Relaxed structures from a DFT study of La on Be's site in BeO (P63mc)

They can include metastable forms and reference structures, such as a clean host or a free molecule. Learned potentials proposed many of the starting structures, and made any amorphous part.

A periodic cell (Be51LaO52, charge +2, net moment 1 μB), relaxed in HSE06:
104
Lattice="6.7271 6.991 0 -2.6908 9.3213 0 4.0363 2.3303 8.741" pbc="T T T"
La 0.014 1.548 0.095
O 1.323 3.86 1.638
O -0.003 6.213 1.637
O 2.696 6.215 1.645
O 5.374 6.243 1.639
O 1.341 8.548 1.636
O 4.063 8.539 1.63
O -1.354 8.58 1.625
O -0.028 10.858 1.636
O 2.711 10.877 1.645
O 5.407 10.867 1.631
O 4.024 13.224 1.644
O 4.022 3.866 1.651
Be 2.692 3.101 2.193
Be 4.014 5.411 2.188
Be 1.348 5.461 2.173
Be 0.015 7.753 2.177
Be 2.668 7.767 2.175
O 6.717 8.548 2.245
Be 1.376 10.089 2.171
Be 4.043 10.104 2.18
Be 2.688 12.43 2.187
Be 5.374 12.458 2.175
Be 4.032 14.763 2.177
Be 5.217 7.682 2.35
Be -1.189 10.003 2.356
Be 6.721 10.281 2.352
O 2.691 3.105 3.848
O 1.345 5.442 3.803
O 4.039 5.425 3.841
O -0.003 7.766 3.815
O 2.689 7.779 3.809
O 1.346 10.095 3.802
O 4.047 10.094 3.816
O 2.685 12.431 3.841
O 5.384 12.429 3.81
O 4.042 14.768 3.809
O 8.103 7.742 3.921
O 5.347 7.752 3.92
O 6.723 10.14 3.921
Be 2.678 6.231 4.338
Be 2.692 10.859 4.335
Be 4.05 13.212 4.335
Be 1.363 3.921 4.385
Be 4.039 3.88 4.379
Be 5.396 6.18 4.383
Be 1.338 8.545 4.356
Be 6.729 8.549 4.443
Be 3.998 8.562 4.401
Be 0.036 10.871 4.386
Be 5.345 10.903 4.4
Be 6.731 13.207 4.356
Be 5.387 15.489 4.405
O 2.668 6.248 5.964
O 5.417 6.225 5.99
O 4.032 8.541 6.021
O 9.414 8.512 5.991
O 1.332 8.554 6.002
O 6.733 8.553 6.04
O 2.693 10.834 5.963
O 5.365 10.883 6.021
O 8.048 10.902 5.991
O 4.077 13.214 5.962
O 6.742 13.21 6.001
O 5.38 15.513 6.028
O 4.037 3.883 6.138
Be 2.804 12.362 6.439
Be 4.032 5.561 6.455
Be 2.67 7.798 6.536
Be 9.314 10.04 6.466
Be 1.344 10.096 6.523
Be 4.041 10.082 6.544
Be 5.416 12.433 6.536
Be 8.08 12.446 6.523
Be 4.041 14.741 6.533
Be 6.732 14.754 6.548
Be 8.061 7.735 6.553
Be 5.387 7.783 6.552
Be 6.704 10.111 6.551
O 4.034 5.853 8.048
O 3.064 12.216 8.034
O 9.059 9.892 8.055
O 6.686 5.384 8.203
O 8.015 7.671 8.206
O 5.42 7.827 8.201
O 2.637 7.865 8.195
O 4.073 10.029 8.194
O 6.653 10.102 8.198
O 5.499 12.427 8.195
O 8.134 12.421 8.196
O 6.729 14.759 8.204
O 8.056 17.149 8.199
Be 5.433 6.344 8.704
Be 9.302 8.431 8.706
Be 4.047 8.535 8.726
Be 6.727 8.561 8.73
Be 2.784 10.758 8.697
Be 5.367 10.868 8.725
Be 7.931 10.86 8.701
Be 4.2 13.159 8.701
Be 6.785 13.215 8.735
Be 9.377 13.361 8.702
Be 5.362 15.481 8.739
Be 8.039 15.578 8.735

A periodic cell (Be51LaO52, charge -5), relaxed in HSE06:
104
Lattice="6.7271 6.991 0 -2.6908 9.3213 0 4.0363 2.3303 8.741" pbc="T T T"
Be 0.169 10.801 0.043
Be 5.352 11.054 0.014
Be 5.234 6.101 0.078
Be -1.23 8.441 0.065
Be 3.877 8.523 0.074
O 1.312 3.928 1.627
O 4.015 3.875 1.615
O 0.013 6.221 1.639
O 2.7 6.254 1.643
O 2.717 10.859 1.594
O 4.078 13.243 1.583
O 5.374 6.189 1.744
O -1.341 8.538 1.724
O 1.33 8.573 1.656
O 4.001 8.578 1.739
O 0.018 10.867 1.686
O 5.382 10.906 1.669
Be 2.756 12.417 2.025
Be 2.626 3.099 2.103
O 6.718 8.533 2.145
Be 1.347 5.472 2.186
Be 4.019 5.45 2.169
Be 0.009 7.78 2.217
Be 2.672 7.804 2.221
Be 1.37 10.126 2.217
Be 5.394 12.452 2.183
Be 4.042 14.76 2.218
Be 5.336 7.763 2.324
Be -1.32 10.085 2.332
Be 4.034 10.123 2.252
Be 6.705 10.128 2.297
O 2.853 12.459 3.546
O 2.54 3.124 3.654
O 4.018 5.435 3.787
O 1.346 5.487 3.797
O 0.01 7.788 3.814
O 2.68 7.8 3.828
O 1.331 10.148 3.831
O 4.091 10.089 3.833
O 5.409 12.452 3.789
O 4.051 14.779 3.835
Be 4.037 3.836 3.946
O 5.316 7.743 3.925
O 8.106 7.755 3.925
O 6.688 10.175 3.89
Be 4.062 13.213 4.316
Be 1.303 3.937 4.365
Be 2.674 6.243 4.378
Be 5.385 6.205 4.403
Be 1.338 8.587 4.434
Be 4.009 8.596 4.413
Be 6.72 8.564 4.361
Be -0.007 10.925 4.434
Be 5.336 10.903 4.403
Be 6.727 13.237 4.417
Be 5.4 15.538 4.469
Be 2.396 11.181 4.561
O 1.486 12.461 5.214
O 2.714 6.287 5.941
O 7.962 10.907 5.913
O 4.035 13.13 5.899
O 5.415 6.298 5.968
O 1.34 8.442 5.974
O 4.051 8.536 6.04
O 9.35 8.534 6.014
O 6.722 8.583 6.014
O 2.745 10.73 6.045
O 5.351 10.879 6.029
O 6.593 13.274 5.953
O 5.457 15.593 6.01
Be 3.122 3.187 6.355
Be 2.498 12.499 6.443
Be 8.09 7.742 6.534
Be 2.638 7.789 6.514
Be 5.415 7.787 6.531
Be 6.735 10.152 6.527
Be 5.384 12.468 6.5
Be 6.72 14.76 6.471
Be 4.055 5.476 6.617
Be 4.028 10.075 6.566
Be 6.064 5.019 6.714
Be 8.785 11.977 6.701
Be 1.337 10.799 6.833
O 4.036 6.081 8.14
O 8.005 7.622 8.214
O 2.607 7.898 8.194
O 5.489 7.874 8.203
O 4.074 9.971 8.232
O 6.594 10.165 8.201
O 5.54 12.46 8.186
O 6.736 14.757 8.205
O 6.654 5.358 8.262
O 3.237 12.112 8.291
O 8.193 12.397 8.252
O 8.04 17.173 8.328
O 8.851 9.785 8.406
La 4.036 3.894 8.549
Be 5.42 6.377 8.737
Be 4.062 8.5 8.71
Be 6.789 8.622 8.701
Be 5.316 10.911 8.708
Be 6.836 13.196 8.657
Be 5.335 15.449 8.653
Be 8.038 15.617 8.679

A periodic cell (Be51LaO52, charge -4, net moment 1 μB), relaxed in HSE06:
104
Lattice="6.7271 6.991 0 -2.6908 9.3213 0 4.0363 2.3303 8.741" pbc="T T T"
Be 1.393 4.063 0.021
Be 5.249 6.111 0.012
Be -1.251 8.441 0.008
Be 3.9 8.518 0.039
Be 0.139 10.793 0.011
Be 5.346 11.07 0.04
O 4.025 3.874 1.626
O 0.008 6.222 1.646
O 2.704 6.254 1.647
O 1.334 8.565 1.65
O 2.71 10.867 1.61
O 4.049 13.244 1.614
O 1.327 3.935 1.653
O 5.375 6.209 1.694
O -1.345 8.541 1.685
O 4.02 8.568 1.709
O 0.008 10.851 1.66
O 5.369 10.919 1.692
Be 2.644 3.093 2.111
Be 2.727 12.422 2.089
Be 4.029 5.445 2.176
Be 1.353 5.474 2.196
Be 0.002 7.78 2.203
Be 2.679 7.797 2.208
O 6.724 8.547 2.156
Be 1.359 10.115 2.192
Be 4.035 10.12 2.214
Be 5.386 12.465 2.197
Be 4.035 14.778 2.206
Be 5.35 7.764 2.312
Be -1.323 10.085 2.319
Be 6.714 10.137 2.292
O 2.796 12.419 3.643
O 2.572 3.097 3.671
O 4.021 5.435 3.793
O 1.352 5.48 3.812
O 0.016 7.789 3.818
O 2.676 7.808 3.831
O 1.356 10.128 3.816
O 4.041 10.116 3.843
O 5.4 12.46 3.805
O 4.037 14.783 3.826
O 5.311 7.758 3.917
O 8.124 7.75 3.918
O 6.695 10.187 3.9
Be 4.033 3.804 4.083
Be 6.733 8.564 4.348
Be 4.047 13.225 4.332
Be 1.335 3.929 4.362
Be 2.684 6.24 4.383
Be 5.371 6.21 4.408
Be 1.331 8.582 4.396
Be 4.014 8.571 4.42
Be 0.025 10.928 4.429
Be 2.668 10.935 4.404
Be 5.362 10.923 4.408
Be 6.734 13.238 4.42
Be 5.391 15.539 4.462
O 4.058 3.295 5.433
O 8.051 10.868 5.936
O 4.038 13.151 5.909
O 2.686 6.344 5.952
O 5.399 6.322 5.975
O 9.375 8.486 6.027
O 1.338 8.581 6.015
O 4.049 8.56 6.043
O 6.735 8.591 6.01
O 2.736 10.753 5.997
O 5.373 10.898 6.028
O 6.628 13.286 5.965
O 5.447 15.581 6.008
Be 2.856 3.205 6.417
Be 2.558 12.539 6.436
Be 8.071 7.728 6.534
Be 2.657 7.814 6.545
Be 5.421 7.803 6.54
Be 6.752 10.147 6.531
Be 5.395 12.49 6.509
Be 6.686 14.761 6.506
Be 4.041 10.104 6.568
Be 1.333 10.179 6.552
Be 6.058 5.058 6.735
Be 4.052 5.514 6.669
Be 8.778 12.064 6.743
O 4.036 6.131 8.19
O 8.003 7.628 8.217
O 2.592 7.918 8.208
O 5.494 7.89 8.205
O 4.077 9.982 8.223
O 6.61 10.165 8.201
O 3.204 12.107 8.179
O 5.525 12.456 8.191
O 6.728 14.763 8.209
O 8.039 17.151 8.239
O 6.658 5.37 8.274
O 8.88 9.793 8.251
O 8.171 12.422 8.271
La 4.034 3.928 8.549
Be 4.065 8.505 8.717
Be 6.784 8.618 8.709
Be 5.329 10.904 8.71
Be 6.815 13.205 8.674
Be 5.33 15.457 8.681
Be 8.022 15.617 8.716

A periodic cell (Be51LaO52, charge -1, net moment 2 μB), relaxed in HSE06:
104
Lattice="6.7271 6.991 0 -2.6908 9.3213 0 4.0363 2.3303 8.741" pbc="T T T"
Be 1.384 4.029 0.002
Be 5.248 6.117 0
Be 2.768 10.883 0.008
Be 5.358 11.046 0.006
Be 1.31 13.134 0.005
Be 3.99 13.277 0.005
O 1.35 3.895 1.658
O 4.029 3.865 1.656
O 0.004 6.206 1.652
O 2.7 6.227 1.651
O 5.364 6.212 1.659
O -1.34 8.54 1.653
O 1.333 8.546 1.651
O 4.027 8.547 1.653
O 0.009 10.857 1.654
O 2.71 10.877 1.656
O 5.384 10.897 1.662
O 4.025 13.223 1.654
O 6.722 8.555 2.08
Be 2.682 3.092 2.182
Be 1.352 5.447 2.185
Be 4.027 5.429 2.19
Be 0.001 7.761 2.192
Be 2.684 7.774 2.188
Be 1.356 10.093 2.184
Be 4.052 10.098 2.186
Be 2.693 12.427 2.185
Be 5.382 12.444 2.19
Be 4.03 14.773 2.18
Be 5.361 7.764 2.27
Be -1.337 10.086 2.268
Be 6.726 10.126 2.275
O 2.674 3.091 3.819
O 4.029 5.429 3.823
O 1.351 5.451 3.819
O 0.003 7.759 3.838
O 2.681 7.78 3.829
O 1.355 10.091 3.817
O 4.053 10.09 3.83
O 2.704 12.418 3.813
O 5.389 12.439 3.827
O 4.039 14.768 3.819
O 5.331 7.744 3.901
O 8.111 7.728 3.898
O 6.719 10.156 3.902
Be 6.727 8.546 4.342
Be 2.699 10.858 4.345
Be 4.047 13.215 4.342
Be 1.344 3.905 4.371
Be 4.034 3.866 4.361
Be 2.688 6.224 4.353
Be 5.376 6.202 4.377
Be 1.34 8.548 4.373
Be 4.022 8.541 4.397
Be 0.011 10.858 4.374
Be 5.373 10.894 4.394
Be 6.739 13.205 4.377
Be 5.385 15.516 4.398
O 4.051 3.843 5.94
O 5.414 6.228 5.989
O 2.671 6.257 5.969
O 4.033 8.537 6.034
O 9.406 8.504 5.984
O 1.328 8.561 6.016
O 6.737 8.554 6.015
O 2.698 10.824 5.963
O 5.361 10.883 6.031
O 8.038 10.901 5.981
O 4.091 13.208 5.957
O 6.755 13.205 6.02
O 5.371 15.501 6.033
Be 4.033 5.541 6.542
Be 1.336 10.131 6.546
Be 9.324 10.053 6.516
Be 2.791 12.373 6.485
Be 8.06 7.737 6.551
Be 2.669 7.796 6.56
Be 5.401 7.777 6.554
Be 4.034 10.081 6.565
Be 6.711 10.105 6.551
Be 5.416 12.434 6.558
Be 8.125 12.42 6.557
Be 4.004 14.722 6.557
Be 6.727 14.755 6.557
O 3.213 12.126 8.041
O 4.036 6.061 8.09
O 8.89 9.795 8.068
O 6.688 5.377 8.219
O 8.007 7.627 8.209
O 2.596 7.901 8.209
O 5.47 7.861 8.205
O 4.069 9.985 8.211
O 6.61 10.129 8.203
O 5.535 12.444 8.211
O 8.139 12.43 8.219
O 6.728 14.76 8.214
O 8.044 17.159 8.211
La 4.041 3.892 8.49
Be 4.055 8.507 8.732
Be 6.753 8.584 8.731
Be 2.79 10.779 8.734
Be 7.934 10.842 8.734
Be 5.34 10.877 8.732
Be 4.184 13.139 8.735

A periodic cell (Be51LaO52, charge +2, net moment 1 μB), relaxed in DD-RSH-CAM:
104
Lattice="6.7271 6.991 0 -2.6908 9.3213 0 4.0363 2.3303 8.741" pbc="T T T"
La 0.015 1.55 0.052
O 1.32 3.864 1.638
O -0.002 6.213 1.638
O 2.696 6.216 1.647
O 5.368 6.239 1.643
O 1.34 8.548 1.638
O 4.06 8.536 1.633
O -1.347 8.577 1.629
O -0.023 10.853 1.639
O 2.714 10.877 1.646
O 5.41 10.872 1.631
O 4.025 13.226 1.646
O 4.02 3.862 1.653
Be 2.691 3.099 2.194
Be 4.01 5.405 2.189
Be 1.35 5.465 2.176
Be 0.019 7.748 2.181
Be 2.663 7.767 2.178
O 6.719 8.545 2.214
Be 1.383 10.089 2.177
Be 4.045 10.105 2.183
Be 2.689 12.43 2.188
Be 5.372 12.464 2.179
Be 4.032 14.764 2.181
Be 5.196 7.668 2.353
Be -1.165 9.988 2.359
Be 6.721 10.308 2.356
O 2.691 3.104 3.85
O 1.344 5.441 3.806
O 4.037 5.426 3.843
O -0.002 7.766 3.819
O 2.69 7.778 3.812
O 1.348 10.095 3.807
O 4.047 10.094 3.818
O 2.685 12.431 3.844
O 5.383 12.43 3.813
O 4.041 14.768 3.812
O 8.103 7.743 3.914
O 5.346 7.752 3.91
O 6.724 10.137 3.912
Be 2.676 6.23 4.34
Be 2.693 10.859 4.338
Be 4.051 13.213 4.338
Be 1.358 3.917 4.387
Be 4.038 3.879 4.37
Be 5.395 6.187 4.385
Be 1.339 8.545 4.358
Be 6.728 8.547 4.444
Be 4.003 8.56 4.401
Be 0.032 10.867 4.388
Be 5.35 10.9 4.399
Be 6.731 13.208 4.357
Be 5.387 15.495 4.405
O 5.414 6.228 5.99
O 2.669 6.25 5.965
O 4.032 8.541 6.021
O 9.412 8.512 5.993
O 1.332 8.555 6.004
O 6.733 8.553 6.036
O 2.696 10.836 5.966
O 5.366 10.883 6.021
O 8.047 10.898 5.992
O 4.076 13.212 5.966
O 6.743 13.209 6.003
O 5.379 15.512 6.028
O 4.036 3.884 6.148
Be 2.811 12.358 6.444
Be 4.032 5.571 6.457
Be 2.669 7.802 6.535
Be 5.387 7.786 6.549
Be 9.307 10.035 6.468
Be 1.343 10.097 6.521
Be 4.044 10.08 6.542
Be 6.701 10.11 6.549
Be 5.419 12.433 6.534
Be 8.081 12.445 6.521
Be 4.04 14.742 6.53
Be 6.732 14.754 6.548
Be 8.059 7.731 6.551
O 4.035 5.867 8.05
O 3.074 12.21 8.04
O 9.046 9.884 8.057
O 6.686 5.385 8.202
O 8.015 7.671 8.205
O 5.42 7.831 8.2
O 2.635 7.868 8.197
O 4.072 10.031 8.194
O 6.652 10.101 8.198
O 5.499 12.427 8.197
O 8.135 12.421 8.197
O 6.728 14.759 8.206
O 8.054 17.149 8.198
Be 5.434 6.353 8.7
Be 9.298 8.429 8.704
Be 4.048 8.541 8.725
Be 6.724 8.559 8.729
Be 2.788 10.758 8.696
Be 5.371 10.865 8.724
Be 7.926 10.855 8.7
Be 4.202 13.156 8.698
Be 6.783 13.214 8.734
Be 9.377 13.369 8.697
Be 5.361 15.484 8.738
Be 8.039 15.579 8.735

A periodic cell (Be51LaO52, charge +1), relaxed in DD-RSH-CAM:
104
Lattice="6.7271 6.991 0 -2.6908 9.3213 0 4.0363 2.3303 8.741" pbc="T T T"
La 0.007 1.549 0.045
Be 1.32 13.153 -0.001
Be 4.002 13.255 -0.001
O 1.325 3.865 1.641
O -0.002 6.216 1.641
O 2.694 6.215 1.648
O 5.372 6.238 1.645
O 1.343 8.546 1.64
O 4.06 8.538 1.637
O -1.349 8.574 1.634
O -0.022 10.859 1.643
O 2.709 10.876 1.647
O 5.407 10.87 1.637
O 4.027 13.22 1.647
O 4.025 3.868 1.652
Be 2.686 3.099 2.189
Be 1.343 5.449 2.177
Be 4.022 5.423 2.19
Be 0.008 7.764 2.183
Be 2.682 7.767 2.18
O 6.724 8.546 2.18
Be 1.361 10.089 2.177
Be 4.049 10.099 2.179
Be 2.689 12.429 2.187
Be 5.382 12.445 2.18
Be 4.033 14.769 2.175
Be 5.315 7.736 2.361
Be -1.287 10.058 2.362
Be 6.723 10.172 2.361
O 2.686 3.101 3.848
O 1.346 5.447 3.809
O 4.032 5.421 3.844
O 0.001 7.761 3.824
O 2.684 7.779 3.817
O 1.354 10.093 3.809
O 4.051 10.092 3.82
O 2.686 12.43 3.841
O 5.382 12.435 3.817
O 4.041 14.772 3.812
O 5.32 7.739 3.935
O 8.125 7.726 3.936
O 6.72 10.167 3.935
Be 2.677 6.231 4.335
Be 2.698 10.855 4.331
Be 4.05 13.218 4.33
Be 1.345 3.919 4.383
Be 4.032 3.876 4.374
Be 5.387 6.197 4.381
Be 1.339 8.544 4.355
Be 4.009 8.548 4.402
Be 6.727 8.548 4.37
Be 0.027 10.856 4.383
Be 5.362 10.901 4.401
Be 6.731 13.207 4.354
Be 5.393 15.505 4.402
O 5.418 6.222 5.992
O 2.668 6.253 5.961
O 4.028 8.542 6.033
O 9.417 8.512 5.992
O 1.331 8.554 6.006
O 6.735 8.555 6.022
O 2.694 10.833 5.961
O 5.359 10.886 6.032
O 8.049 10.905 5.993
O 4.079 13.211 5.959
O 6.742 13.21 6.005
O 5.381 15.507 6.033
O 4.039 3.884 6.116
Be 2.814 12.356 6.44
Be 4.033 5.575 6.456
Be 8.056 7.736 6.54
Be 2.668 7.801 6.541
Be 5.397 7.786 6.538
Be 9.305 10.035 6.465
Be 1.341 10.099 6.523
Be 4.039 10.08 6.547
Be 6.703 10.106 6.538
Be 5.418 12.433 6.539
Be 8.083 12.445 6.524
Be 4.041 14.739 6.531
Be 6.731 14.755 6.551
O 4.035 5.887 8.036
O 9.03 9.874 8.043
O 3.089 12.201 8.024
O 6.685 5.382 8.2
O 8.013 7.667 8.204
O 5.428 7.834 8.198
O 2.63 7.871 8.202
O 4.072 10.023 8.201
O 6.647 10.105 8.197
O 5.503 12.43 8.201
O 8.137 12.421 8.195
O 6.729 14.759 8.209
O 8.054 17.152 8.195
Be 5.424 6.352 8.71
Be 9.294 8.438 8.713
Be 4.051 8.535 8.732
Be 6.727 8.562 8.733
Be 2.791 10.769 8.708
Be 7.933 10.846 8.709
Be 5.369 10.866 8.731
Be 4.194 13.149 8.71
Be 6.788 13.212 8.74
Be 9.387 13.366 8.71

A periodic cell (Be51LaO52, net moment 1 μB), relaxed in DD-RSH-CAM:
104
Lattice="6.7271 6.991 0 -2.6908 9.3213 0 4.0363 2.3303 8.741" pbc="T T T"
Be 2.756 10.879 0.001
Be 4.003 13.243 0.001
La 0.009 1.548 0.089
O -0.001 6.215 1.641
O 2.7 6.226 1.647
O 5.369 6.234 1.641
O 1.338 8.55 1.641
O 4.054 8.544 1.644
O -1.349 8.567 1.63
O 5.38 10.897 1.646
O 1.357 3.897 1.65
O 4.031 3.87 1.652
O -0.014 10.862 1.653
O 2.707 10.879 1.653
O 4.024 13.227 1.652
Be 2.689 3.104 2.192
Be 4.026 5.426 2.184
Be 1.35 5.45 2.178
Be 0.002 7.763 2.175
Be 2.685 7.777 2.177
Be 1.358 10.096 2.178
Be 4.05 10.104 2.183
Be 2.69 12.433 2.188
Be 5.377 12.446 2.182
Be 4.031 14.777 2.171
O 6.726 8.488 2.279
Be 6.726 10.137 2.275
Be 5.315 7.723 2.365
Be -1.287 10.044 2.367
O 4.029 5.42 3.84
O 1.348 5.455 3.811
O 0.002 7.757 3.822
O 2.675 7.782 3.817
O 1.362 10.092 3.813
O 4.048 10.094 3.828
O 2.688 12.432 3.841
O 5.38 12.445 3.82
O 4.04 14.773 3.814
O 2.689 3.1 3.851
O 5.288 7.726 3.948
O 6.721 10.185 3.907
O 8.157 7.711 3.95
Be 2.677 6.232 4.337
Be 6.727 8.551 4.289
Be 2.7 10.86 4.341
Be 4.048 13.22 4.339
Be 1.34 3.917 4.373
Be 4.031 3.879 4.389
Be 5.381 6.194 4.386
Be 1.337 8.544 4.357
Be 4 8.546 4.406
Be 0.035 10.857 4.391
Be 5.371 10.902 4.387
Be 6.732 13.207 4.356
Be 5.398 15.502 4.407
O 5.424 6.221 5.988
O 2.664 6.252 5.956
O 4.024 8.543 6.035
O 9.424 8.514 5.998
O 1.331 8.55 6.005
O 6.735 8.557 6.005
O 2.692 10.834 5.966
O 5.359 10.887 6.024
O 8.048 10.906 5.984
O 4.077 13.215 5.961
O 6.742 13.208 6.006
O 5.382 15.504 6.036
O 4.038 3.893 6.098
Be 4.035 5.57 6.472
Be 8.053 7.743 6.532
Be 2.669 7.794 6.548
Be 5.402 7.787 6.533
Be 9.315 10.038 6.494
Be 1.341 10.099 6.535
Be 6.705 10.102 6.531
Be 2.801 12.36 6.476
Be 5.413 12.433 6.543
Be 8.086 12.439 6.527
Be 4.038 14.738 6.54
Be 4.038 10.084 6.551
Be 6.731 14.753 6.553
O 4.035 5.919 8.007
O 8.977 9.865 8.036
O 3.142 12.194 8.021
O 6.693 5.388 8.202
O 8.012 7.662 8.199
O 5.432 7.837 8.197
O 2.628 7.864 8.203
O 4.066 10.021 8.2
O 6.633 10.108 8.195
O 5.515 12.434 8.202
O 8.132 12.425 8.194
O 6.728 14.753 8.207
O 8.05 17.107 8.191
Be 5.405 6.344 8.71
Be 4.049 8.535 8.727
Be 9.304 8.455 8.687
Be 6.728 8.565 8.727
Be 2.774 10.789 8.684
Be 7.941 10.84 8.701
Be 5.362 10.87 8.727
Be 4.185 13.148 8.708
Be 9.406 13.351 8.712
Be 5.356 15.485 8.738

A periodic cell (Be51LaO52, charge -1), relaxed in DD-RSH-CAM:
104
Lattice="6.7271 6.991 0 -2.6908 9.3213 0 4.0363 2.3303 8.741" pbc="T T T"
Be 5.237 6.109 0.011
Be -1.233 8.441 0.012
Be 0.195 10.825 -0.001
O 1.338 3.871 1.635
O 4.027 3.865 1.648
O -0.002 6.2 1.64
O 2.684 6.218 1.634
O 1.334 8.542 1.64
O 4.033 8.546 1.647
O 2.716 10.872 1.65
O 5.405 10.871 1.633
O 5.358 6.218 1.663
O -1.335 8.54 1.663
O 0.009 10.864 1.663
O 4.027 13.202 1.66
O 6.73 8.51 2.066
Be 2.69 3.096 2.193
Be 1.34 5.434 2.175
Be 4.016 5.433 2.177
Be 0.007 7.752 2.195
Be 2.679 7.771 2.181
Be 1.362 10.085 2.19
Be 4.056 10.096 2.175
Be 2.69 12.424 2.193
Be 5.38 12.428 2.184
Be 4.03 14.753 2.178
Be 5.343 7.746 2.307
Be -1.31 10.059 2.312
Be 6.732 10.113 2.288
O 2.692 3.101 3.836
O 1.345 5.44 3.806
O 4.03 5.466 3.791
O -0.01 7.744 3.818
O 2.686 7.78 3.802
O 1.355 10.084 3.81
O 4.059 10.088 3.809
O 2.682 12.425 3.829
O 5.378 12.421 3.82
O 4.034 14.759 3.814
O 8.107 7.721 3.899
O 5.34 7.756 3.898
O 6.732 10.138 3.894
Be 2.671 6.241 4.331
Be 2.698 10.843 4.338
Be 1.359 3.897 4.396
Be 4.033 3.935 4.366
Be 5.391 6.214 4.36
Be 1.333 8.534 4.405
Be 4.014 8.543 4.385
Be 6.734 8.545 4.367
Be 0.021 10.838 4.374
Be 5.377 10.884 4.388
Be 4.031 13.199 4.367
Be 6.726 13.196 4.366
Be 5.389 15.498 4.393
O 4.043 4.12 5.948
O 2.657 6.272 5.945
O 2.759 10.794 5.931
O 5.444 6.273 5.968
O 1.317 8.438 5.966
O 4.037 8.53 6.015
O 9.355 8.469 5.957
O 6.735 8.557 6.015
O 5.373 10.868 6.019
O 8.061 10.895 5.995
O 4.061 13.2 5.976
O 6.724 13.176 6.002
O 5.372 15.492 6.021
Be 4.039 5.639 6.41
Be 2.734 2.948 6.542
Be 8.058 7.717 6.531
Be 2.626 7.816 6.519
Be 5.403 7.798 6.534
Be 4.045 10.062 6.539
Be 6.734 10.113 6.538
Be 2.651 12.26 6.535
Be 5.39 12.425 6.538
Be 8.089 12.425 6.506
Be 4.033 14.718 6.518
Be 6.756 14.752 6.524
Be 1.343 10.695 6.772
O 4.041 5.942 8.011
O 8.9 9.845 8.111
O 3.219 12.176 8.114
O 6.691 5.379 8.197
O 8.006 7.644 8.204
O 5.435 7.835 8.198
O 2.623 7.867 8.202
O 4.063 9.998 8.204
O 6.606 10.112 8.2
O 5.543 12.435 8.208
O 8.145 12.42 8.191
O 6.726 14.75 8.207
O 8.044 17.121 8.302
La 4.045 3.811 8.555
Be 5.414 6.339 8.702
Be 4.043 8.519 8.721
Be 6.724 8.567 8.72
Be 7.899 10.848 8.729
Be 5.345 10.871 8.724
Be 6.809 13.214 8.732
Be 9.407 13.355 8.698
Be 5.356 15.473 8.731
Be 8.036 15.574 8.731

A periodic cell (Be51LaO52, charge -2, net moment 1 μB), relaxed in DD-RSH-CAM:
104
Lattice="6.7271 6.991 0 -2.6908 9.3213 0 4.0363 2.3303 8.741" pbc="T T T"
Be 5.251 6.125 0.003
Be 3.92 8.511 0.008
Be 1.408 4.085 0.052
Be 5.333 11.099 0.062
O -1.356 8.559 1.635
O 1.331 8.556 1.646
O -0.008 10.859 1.634
O 2.7 10.876 1.639
O 4.018 13.243 1.641
O 1.36 3.926 1.688
O 4.023 3.868 1.656
O 0.001 6.222 1.651
O 2.706 6.241 1.669
O 5.355 6.214 1.673
O 4.026 8.549 1.665
O 5.37 10.926 1.692
O 6.705 8.592 2.031
Be 2.677 3.097 2.185
Be 4.024 5.425 2.221
Be 1.352 5.473 2.213
Be -0.01 7.782 2.183
Be 2.684 7.787 2.195
Be 1.345 10.105 2.171
Be 4.042 10.106 2.182
Be 2.695 12.424 2.162
Be 5.376 12.466 2.199
Be 4.018 14.785 2.181
Be 5.365 7.778 2.267
Be -1.36 10.11 2.255
Be 6.72 10.146 2.285
O 2.656 3.082 3.798
O 1.345 5.473 3.833
O -0.013 7.79 3.813
O 2.677 7.798 3.822
O 1.343 10.101 3.805
O 4.054 10.086 3.818
O 2.732 12.397 3.763
O 5.38 12.448 3.812
O 4.019 14.771 3.821
O 4.017 5.406 3.865
O 5.332 7.747 3.896
O 8.082 7.741 3.877
O 6.712 10.163 3.895
Be 2.702 10.842 4.336
Be 4.043 13.213 4.33
Be 4.052 3.779 4.371
Be 1.336 3.923 4.371
Be 2.673 6.245 4.384
Be 5.348 6.2 4.406
Be 4.024 8.546 4.395
Be 1.321 8.558 4.362
Be 6.719 8.559 4.356
Be -0.011 10.861 4.383
Be 5.373 10.906 4.387
Be 6.718 13.232 4.412
Be 5.362 15.527 4.396
O 4.13 3.405 5.849
O 2.749 10.716 5.95
O 4.052 13.2 5.934
O 5.383 6.263 6.018
O 2.659 6.399 5.967
O 4.05 8.545 6.034
O 1.29 8.579 5.997
O 6.727 8.574 6.014
O 5.371 10.89 6.019
O 8.044 10.872 5.952
O 6.614 13.293 5.962
O 5.317 15.527 6.024
O 6.672 17.772 5.983
Be 2.826 12.271 6.395
Be 2.638 3.095 6.479
Be 1.313 10.114 6.511
Be 6.731 10.139 6.539
Be 5.429 12.466 6.519
Be 3.96 14.72 6.547
Be 6.685 14.738 6.526
Be 8.041 7.736 6.551
Be 5.41 7.804 6.558
Be 2.624 7.857 6.553
Be 4.067 10.063 6.557
Be 3.951 5.761 6.701
Be 8.732 12.125 6.755
O 3.172 12.127 7.994
O 8.916 9.789 8.095
O 6.674 5.386 8.22
O 4.043 6.182 8.239
O 8.007 7.636 8.221
O 2.574 7.942 8.208
O 5.496 7.902 8.211
O 4.079 10.005 8.214
O 6.632 10.15 8.205
O 5.51 12.446 8.199
O 6.711 14.77 8.208
O 8.037 17.169 8.191
O 8.155 12.437 8.282
La 4.046 3.959 8.397
Be 4.057 8.524 8.731
Be 6.77 8.607 8.736
Be 2.781 10.787 8.707
Be 5.358 10.886 8.723
Be 4.164 13.135 8.704
Be 6.796 13.21 8.707
Be 5.34 15.472 8.739
Be 8.007 15.625 8.73
